Relaxed structures: MgBe2As2

Films of MgBe2As2 with (11-20) faces were cut to different thicknesses. Each has the bulk's composition, and bare surfaces. The in-plane lattice was held at the bulk's, and all atoms relaxed.

The (11-20) surface of MgBe2As2 (P-3m1), 3.8 Å film, relaxed in r2SCAN:
10
Lattice="6.4143 0 0 0 6.5465 0 0 0 14.8838" pbc="T T F"
As 4.674 1.129 6.314
As 1.741 5.418 6.314
Be 2.533 0.901 6.919
Be 3.881 5.646 6.919
Mg 0 3.273 7.016
Mg 0 0 7.868
Be 3.881 2.372 7.964
Be 2.533 4.174 7.964
As 1.741 2.144 8.57
As 4.674 4.402 8.57

The (11-20) surface of MgBe2As2 (P-3m1), 3.8 Å film, relaxed in PBEsol:
10
Lattice="6.3933 0 0 0 6.517 0 0 0 14.8838" pbc="T T F"
As 4.656 1.116 6.292
As 1.737 5.401 6.292
Be 2.522 0.901 6.93
Be 3.872 5.616 6.93
Mg 0 3.259 7.011
Mg 0 0 7.873
Be 3.872 2.357 7.954
Be 2.522 4.16 7.954
As 1.737 2.143 8.592
As 4.656 4.374 8.592

The (11-20) surface of MgBe2As2 (P-3m1), 7.5 Å film, relaxed in r2SCAN:
20
Lattice="6.4143 0 0 0 6.5465 0 0 0 18.6515" pbc="T T F"
As 4.665 1.144 6.327
As 1.75 5.402 6.327
Be 2.53 0.906 6.813
Mg 0 3.273 6.787
Be 3.884 5.641 6.813
Mg 0 0 8.064
Be 4.004 2.178 8.28
Be 2.411 4.368 8.28
As 1.69 2.184 8.427
As 4.725 4.362 8.427
As 4.725 1.089 10.224
As 1.69 5.457 10.224
Be 2.411 1.095 10.371
Be 4.004 5.451 10.371
Mg 0 3.273 10.587
Be 3.884 2.368 11.838
Be 2.53 4.179 11.838
Mg 0 0 11.865
As 1.75 2.129 12.324
As 4.665 4.418 12.324

The (11-20) surface of MgBe2As2 (P-3m1), 7.5 Å film, relaxed in PBEsol:
20
Lattice="6.3933 0 0 0 6.517 0 0 0 18.6515" pbc="T T F"
As 4.642 1.139 6.32
As 1.751 5.379 6.32
Be 2.514 0.904 6.84
Mg 0 3.259 6.788
Be 3.88 5.613 6.84
Mg 0 0 8.066
Be 3.982 2.165 8.281
Be 2.412 4.352 8.281
As 1.678 2.184 8.453
As 4.715 4.333 8.453
As 4.715 1.075 10.198
As 1.678 5.442 10.198
Be 2.412 1.093 10.37
Be 3.982 5.424 10.37
Mg 0 3.259 10.586
Be 3.88 2.354 11.812
Be 2.514 4.163 11.812
Mg 0 0 11.864
As 1.751 2.12 12.332
As 4.642 4.397 12.332

The (11-20) surface of MgBe2As2 (P-3m1), 11.3 Å film, relaxed in r2SCAN:
30
Lattice="6.4143 0 0 0 6.5465 0 0 0 22.4192" pbc="T T F"
As 4.668 1.142 6.339
As 1.746 5.405 6.339
Mg 0 3.273 6.743
Be 2.528 0.906 6.798
Be 3.886 5.64 6.798
Mg 0 0 8.114
Be 4.016 2.148 8.315
Be 2.399 4.398 8.315
As 1.69 2.195 8.404
As 4.724 4.351 8.404
As 4.723 1.095 10.237
As 1.691 5.451 10.237
Be 2.42 1.069 10.32
Be 3.994 5.477 10.32
Mg 0 3.273 10.355
Mg 0 0 12.064
Be 3.994 2.204 12.099
Be 2.42 4.343 12.099
As 1.691 2.178 12.183
As 4.723 4.368 12.183
As 4.724 1.078 14.015
As 1.69 5.468 14.015
Be 2.399 1.125 14.104
Be 4.016 5.422 14.104
Mg 0 3.273 14.305
Be 3.886 2.367 15.621
Be 2.528 4.179 15.621
Mg 0 0 15.676
As 1.746 2.131 16.08
As 4.668 4.415 16.08

The (11-20) surface of MgBe2As2 (P-3m1), 11.3 Å film, relaxed in PBEsol:
30
Lattice="6.3933 0 0 0 6.517 0 0 0 22.4192" pbc="T T F"
As 4.65 1.135 6.342
As 1.743 5.382 6.342
Be 2.514 0.905 6.829
Mg 0 3.259 6.754
Be 3.879 5.612 6.829
Mg 0 0 8.124
Be 3.998 2.133 8.324
Be 2.395 4.384 8.324
As 1.685 2.193 8.434
As 4.709 4.324 8.434
As 4.712 1.086 10.232
As 1.681 5.431 10.232
Be 2.418 1.066 10.331
Be 3.975 5.451 10.331
Mg 0 3.259 10.365
Mg 0 0 12.054
Be 3.975 2.192 12.088
Be 2.418 4.325 12.088
As 1.681 2.173 12.188
As 4.712 4.344 12.188
As 4.709 1.066 13.986
As 1.685 5.451 13.986
Be 2.395 1.125 14.095
Be 3.998 5.392 14.095
Mg 0 3.259 14.295
Be 3.879 2.353 15.59
Be 2.514 4.164 15.59
Mg 0 0 15.665
As 1.743 2.123 16.078
As 4.65 4.394 16.078

The (11-20) surface of MgBe2As2 (P-3m1), 15.1 Å film, relaxed in r2SCAN:
40
Lattice="6.4143 0 0 0 6.5465 0 0 0 26.1868" pbc="T T F"
As 4.67 1.141 6.337
As 1.744 5.406 6.337
Mg 0 3.273 6.731
Be 2.529 0.907 6.789
Be 3.885 5.64 6.789
Mg 0 0 8.12
Be 4.019 2.143 8.315
Be 2.395 4.403 8.315
As 1.691 2.197 8.394
As 4.723 4.35 8.394
As 4.723 1.094 10.241
As 1.691 5.452 10.241
Be 2.418 1.067 10.306
Mg 0 3.273 10.324
Be 3.996 5.48 10.306
Mg 0 0 12.103
Be 4.004 2.181 12.13
Be 2.411 4.365 12.13
As 1.691 2.183 12.166
As 4.723 4.363 12.166
As 4.723 1.09 14.021
As 1.691 5.456 14.021
Be 2.411 1.092 14.057
Mg 0 3.273 14.084
Be 4.004 5.454 14.057
Mg 0 0 15.863
As 1.691 2.179 15.946
Be 3.996 2.206 15.881
Be 2.418 4.34 15.881
As 4.723 4.368 15.946
As 4.723 1.076 17.793
As 1.691 5.47 17.793
Be 2.395 1.13 17.871
Be 4.019 5.416 17.871
Mg 0 3.273 18.067
Be 3.885 2.366 19.398
Be 2.529 4.18 19.398
Mg 0 0 19.456
As 1.744 2.133 19.85
As 4.67 4.414 19.85

The (11-20) surface of MgBe2As2 (P-3m1), 15.1 Å film, relaxed in PBEsol:
40
Lattice="6.3933 0 0 0 6.517 0 0 0 26.1868" pbc="T T F"
As 4.653 1.133 6.35
As 1.74 5.384 6.35
Mg 0 3.259 6.749
Be 2.516 0.906 6.828
Be 3.878 5.611 6.828
Mg 0 0 8.142
Be 4.003 2.127 8.335
Be 2.39 4.39 8.335
As 1.687 2.195 8.431
As 4.706 4.322 8.431
As 4.715 1.084 10.248
As 1.678 5.433 10.248
Be 2.418 1.063 10.324
Mg 0 3.259 10.342
Be 3.975 5.454 10.324
Mg 0 0 12.106
Be 3.989 2.169 12.129
Be 2.404 4.348 12.129
As 1.686 2.175 12.175
As 4.707 4.342 12.175
As 4.707 1.084 14.012
As 1.686 5.433 14.012
Be 2.404 1.089 14.057
Mg 0 3.259 14.081
Be 3.989 5.428 14.057
Mg 0 0 15.845
As 1.678 2.174 15.939
Be 3.975 2.195 15.863
Be 2.418 4.322 15.863
As 4.715 4.343 15.939
As 4.706 1.064 17.756
As 1.687 5.453 17.756
Be 2.39 1.131 17.852
Be 4.003 5.386 17.852
Mg 0 3.259 18.044
Mg 0 0 19.438
Be 3.878 2.352 19.359
Be 2.516 4.165 19.359
As 1.74 2.125 19.837
As 4.653 4.392 19.837
